Computed properties of Zn4AlGa3O10 (Fmm2)

Zn4AlGa3O10 was derived from Ca2Al2O5 (Fmmm) by replacing 75% of the Al by Ga in an ordered pattern, then replacing Ca by Zn.

We optimised the atoms and lattice with plane-wave r2SCAN in our DFT code, keeping the symmetry. We then ran the hybrid HSE06 (VASP) on the result. For comparison we relaxed it with PBEsol (our DFT code).

Computing times, on virtual CPUs of a shared AMD EPYC server
Method | k-points | One run
r2SCAN (our DFT code) | 4×4×4 | 58 s on 1 CPU
PBEsol (our DFT code) | 4×4×4 | 36 s on 1 CPU
r2SCAN+rVV10 (our DFT code) | 4×4×4 | 52 s on 4 CPUs
TASK (VASP) | 4×4×4 | not given
HSE06 (VASP) | 2×2×2 | not given
DD-RSH-CAM (VASP) | 2×2×2 | not given
One run is the wall time to compute the 18-atom cell from scratch, at fixed geometry with those k-points, plus any analysis of its bands, orbitals and charges, which differs between methods. One run of DD-RSH-CAM (VASP) leaves out the run for its permittivity.

A machine-learned potential finds that this structure, once disturbed, distorts and gains at least 97 meV per atom.

The crystal is orthorhombic (Fmm2). Its primitive cell in extended XYZ format, in Å:
18
Lattice="0 3.7653 6.6218 3.7895 0 6.6218 3.7895 3.7653 0" pbc="T T T"
O 2.246 1.883 3.311
O 6.035 5.648 9.933
O 3.788 2.479 6.622
O 3.788 5.051 6.622
O 3.871 3.765 3.962
O 3.871 3.765 9.282
O 1.264 3.765 8.087
O 6.189 3.765 5.262
O 6.189 3.765 7.982
O 1.264 3.765 5.157
Ga 1.904 3.765 9.948
Ga 1.904 3.765 3.296
Ga 2.342 3.765 6.622
Al 5.102 3.765 6.622
Zn 3.665 1.601 8.444
Zn 3.665 5.929 4.8
Zn 3.665 5.929 8.444
Zn 3.665 1.601 4.8

Band gap (eV): r2SCAN gives 1.42, HSE06 gives 2.42, PBEsol gives 0.81
Formation energy (eV/atom): r2SCAN gives −1.845, PBEsol gives −1.684
Volume per atom (Å³): r2SCAN gives 10.50, PBEsol gives 10.53
Harmonic-mean electron mass (m_e): r2SCAN gives 0.246, PBEsol gives 0.209

In r2SCAN the gap is direct; the valence edge is mainly O p; the conduction edge is mainly Zn s and O s. The hybrid DD-RSH-CAM in the program VASP disagrees on the band gap, giving 3.72 eV.

At 0 K, r2SCAN finds it unstable, with imaginary vibration at the zone centre (down to 276i cm⁻¹).